Relaxed structures: W2C

One point defect at a time was put into W2C: C vacancy (site 2 of 2); W interstitial. The perfect cell has 27 atoms. Its lattice was held, and the atoms relaxed.

A neutral W interstitial in W2C (P-31m), 27-atom cell, relaxed in PBE (VASP):
28
Lattice="2.6242 4.5453 -4.7769 2.6242 -4.5453 -4.7769 -5.2485 0 -4.7769" pbc="T T T"
C 0.029 0.039 -14.22
W 0.332 0.565 -11.947
W -1.778 -3.089 -10.784
W 3.48 0.005 -10.742
W -1.727 3.011 -10.742
W 0.938 -1.721 -10.635
W -1.95 -0.054 -10.635
C 0.051 0.077 -9.804
W -0.879 -1.532 -8.395
W 1.665 -0.031 -8.363
W -0.85 1.422 -8.363
C -0.131 -3.11 -7.193
C -2.619 -1.674 -7.193
C 2.655 -1.529 -7.204
C -2.643 1.529 -7.204
C 2.602 1.463 -7.123
C -0.025 2.979 -7.123
W 0.875 -1.419 -6.059
W -1.657 0.043 -6.059
W 0.874 1.504 -5.949
W -1.461 -2.542 -5.436
C 0.017 0.018 -4.763
W 1.374 -2.847 -3.898
W -3.144 -0.239 -3.898
W 1.743 -0.027 -3.585
W -0.886 1.491 -3.585
W 1.729 2.985 -3.641
W -0.773 -1.35 -3.352
